Crystal record: GeTaO3 (C2)

This crystal was derived from SnTaO3 (C2) by replacing Sn by Ge.

How was it computed?
The geometry is from r2SCAN (VASP, 520 eV cutoff) under symmetry constraints. Values from the machine-learned potential MACE-MPA-0 follow a separate relaxation.

Computing times, on virtual CPUs of a shared AMD EPYC server
Method | k-points | One run
r2SCAN (VASP) | 5×5×4 | not given
r2SCAN (GPAW) | 5×5×4 | 17 min on 8 CPUs
LAK (VASP) | 5×5×4 | not given
mBEEF (VASP) | 5×5×4 | not given
HSE06 (VASP) | 3×3×2 | not given
MACE-MPA-0 | n/a | under 1 s on 1 CPU
One run is the wall time to compute the 10-atom cell from scratch, at fixed geometry with those k-points, plus any analysis of its bands, orbitals and charges, which differs between methods.

A machine-learned potential finds that this structure, once disturbed, distorts and gains at least 37 meV per atom.

What does the calculation predict?
Formation energy (eV/atom): r2SCAN gives −2.187, MACE-MPA-0 gives −2.185
Volume per atom (Å³): r2SCAN gives 15.67, MACE-MPA-0 gives 16.57

It has no band gap in r2SCAN.

What is known of its stability?
At 0 K, PBEsol in the program VASP finds it unstable, with imaginary vibration at the zone centre (down to 83i cm⁻¹).

Where are the atoms?
The crystal is monoclinic (C2). Its primitive cell in extended XYZ format, in Å:
10
Lattice="-4.5392 -0.6084 2.5675 4.5392 -0.6084 2.5675 0 6.7417 -0.0853" pbc="T T T"
O -1.586 1.516 2.804
O -1.586 4.009 2.246
O 0.17 1.999 0.678
O 0.17 3.526 4.371
O 1.161 1.452 3.288
O 1.161 4.073 1.762
Ge -4.522 -0.608 2.568
Ge -1.585 -0.608 2.568
Ta -3.099 2.762 2.525
Ta -0.015 2.762 2.525

Ta has 6 O at 1.92 to 2.02 Å.